Computed properties of Ti2Pt2Co3Cu (Pm)

Ti2Pt2Co3Cu was derived from TiPtCu2 (P21/m) by replacing 75% of the Cu by Co in an ordered pattern.

How was it computed?
r2SCAN: meta-GGA DFT, gave the structure
PBEsol: plane-wave DFT, relaxed for itself

Computing times, on virtual CPUs of a shared AMD EPYC server
Method | k-points | One run
r2SCAN | 9×9×8 | 4.3 min on 2 CPUs
PBEsol | 9×9×8 | 2.6 min on 2 CPUs
One run is the wall time to compute the 8-atom cell from scratch, at fixed geometry with those k-points, plus any analysis of its bands, orbitals and charges, which differs between methods.

r2SCAN tends to overstate a metal's moments. Bulk Ti2Pt2Co3Cu was computed with parallel spins. At its relaxed geometry under PBEsol, the lower of two antiparallel starts ends within 15 meV per magnetic atom, so the true order is left open. That test may not hold for r2SCAN, which finds much larger moments.

Where are the atoms?
data_Ti2Pt2Co3Cu
_symmetry_space_group_name_H-M 'Pm'
_symmetry_Int_Tables_number 6
_cell_length_a 4.678
_cell_length_b 4.308
_cell_length_c 5.234
_cell_angle_alpha 90
_cell_angle_beta 91.46
_cell_angle_gamma 90
loop_
_atom_site_label
_atom_site_fract_x
_atom_site_fract_y
_atom_site_fract_z
Ti1 0.1483 0 0.7439
Ti2 0.8424 0.5 0.2587
Co1 0.1853 0 0.2648
Co2 0.8244 0.5 0.732
Co3 0.6629 0 0.4946
Cu1 0.3423 0.5 0.5062
Pt1 0.675 0 0.9915
Pt2 0.3195 0.5 0.0082

What does the calculation predict?
Property | Method and value
Formation energy (eV/atom) | r2SCAN gives −0.446, PBEsol gives −0.445
Spin moment per atom (μB) | r2SCAN gives 0.45, PBEsol gives 0.26
Volume per atom (Å³) | r2SCAN gives 13.18, PBEsol gives 12.68

It has no band gap in r2SCAN, and the states at the Fermi level are mainly Co d and Ti d. The hybrid HSE12s in a DFT program has no result, as its electronic state failed the program's own checks. The hybrid HSE06 in a DFT program has no result, as its electronic state failed the program's own checks.

What is known of its stability?
At 0 K, the machine-learned potential PET-OMat-S finds no imaginary vibration in a supercell of 64 atoms. Its r2SCAN energy of mixing from TiPtCu2 and TiPtCo2 in the P21/m structure is +12 meV/atom.